Relaxed structures: Zn2SnSe4

Hydrostatic pressure was applied to Zn2SnSe4. The atoms and the lattice relaxed at each pressure.

Zn2SnSe4 (I-4), relaxed in rVV10 (VASP):
{"group": "I-4", "cell": {"a": 5.69, "c": 11.411}, "sites": [["Se", "8g", 0.2234, 0.2622, 0.1387], ["Sn", "2b", 0, 0, 0.5], ["Zn", "2a", 0, 0, 0], ["Zn", "2d", 0, 0.5, 0.75]]}

Zn2SnSe4 (I-4), relaxed in OFR2 (VASP):
{"group": "I-4", "cell": {"a": 5.571, "c": 11.206}, "sites": [["Se", "8g", 0.226, 0.2594, 0.1374], ["Sn", "2b", 0, 0, 0.5], ["Zn", "2a", 0, 0, 0], ["Zn", "2d", 0, 0.5, 0.75]]}

Zn2SnSe4 (I-4), at 1.5 GPa, relaxed in r2SCAN (our DFT code):
{"group": "I-4", "cell": {"a": 5.564, "c": 11.198}, "sites": [["Se", "8g", 0.2268, 0.2592, 0.137], ["Sn", "2b", 0, 0, 0.5], ["Zn", "2a", 0, 0, 0], ["Zn", "2d", 0, 0.5, 0.75]]}

Zn2SnSe4 (I-4), at 1.5 GPa, relaxed in PBEsol (our DFT code):
{"group": "I-4", "cell": {"a": 5.508, "c": 11.024}, "sites": [["Se", "8g", 0.2197, 0.2635, 0.1405], ["Sn", "2b", 0, 0, 0.5], ["Zn", "2a", 0, 0, 0], ["Zn", "2d", 0, 0.5, 0.75]]}

Zn2SnSe4 (I-4), at 1.5 GPa, relaxed in OFR2 (VASP):
{"group": "I-4", "cell": {"a": 5.516, "c": 11.07}, "sites": [["Se", "8g", 0.2222, 0.2621, 0.1391], ["Sn", "2b", 0, 0, 0.5], ["Zn", "2a", 0, 0, 0], ["Zn", "2d", 0, 0.5, 0.75]]}

Zn2SnSe4 (I-4), at 3 GPa, relaxed in r2SCAN (our DFT code):
{"group": "I-4", "cell": {"a": 5.513, "c": 11.073}, "sites": [["Se", "8g", 0.2235, 0.2615, 0.1384], ["Sn", "2b", 0, 0, 0.5], ["Zn", "2a", 0, 0, 0], ["Zn", "2d", 0, 0.5, 0.75]]}

Zn2SnSe4 (I-4), at 3 GPa, relaxed in PBEsol (our DFT code):
{"group": "I-4", "cell": {"a": 5.457, "c": 10.901}, "sites": [["Se", "8g", 0.2163, 0.2659, 0.142], ["Sn", "2b", 0, 0, 0.5], ["Zn", "2a", 0, 0, 0], ["Zn", "2d", 0, 0.5, 0.75]]}

Zn2SnSe4 (I-4), at 3 GPa, relaxed in OFR2 (VASP):
{"group": "I-4", "cell": {"a": 5.469, "c": 10.953}, "sites": [["Se", "8g", 0.2192, 0.2643, 0.1405], ["Sn", "2b", 0, 0, 0.5], ["Zn", "2a", 0, 0, 0], ["Zn", "2d", 0, 0.5, 0.75]]}

Zn2SnSe4 (I-4), at 6 GPa, relaxed in r2SCAN (our DFT code):
{"group": "I-4", "cell": {"a": 5.428, "c": 10.87}, "sites": [["Se", "8g", 0.2183, 0.265, 0.1407], ["Sn", "2b", 0, 0, 0.5], ["Zn", "2a", 0, 0, 0], ["Zn", "2d", 0, 0.5, 0.75]]}

Zn2SnSe4 (I-4), at 6 GPa, relaxed in PBEsol (our DFT code):
{"group": "I-4", "cell": {"a": 5.375, "c": 10.707}, "sites": [["Se", "8g", 0.2113, 0.2692, 0.1442], ["Sn", "2b", 0, 0, 0.5], ["Zn", "2a", 0, 0, 0], ["Zn", "2d", 0, 0.5, 0.75]]}

Zn2SnSe4 (I-4), at 6 GPa, relaxed in rVV10 (VASP):
{"group": "I-4", "cell": {"a": 5.486, "c": 10.939}, "sites": [["Se", "8g", 0.2123, 0.2696, 0.1436], ["Sn", "2b", 0, 0, 0.5], ["Zn", "2a", 0, 0, 0], ["Zn", "2d", 0, 0.5, 0.75]]}

Zn2SnSe4 (I-4), at 6 GPa, relaxed in OFR2 (VASP):
{"group": "I-4", "cell": {"a": 5.387, "c": 10.759}, "sites": [["Se", "8g", 0.2142, 0.2677, 0.1427], ["Sn", "2b", 0, 0, 0.5], ["Zn", "2a", 0, 0, 0], ["Zn", "2d", 0, 0.5, 0.75]]}
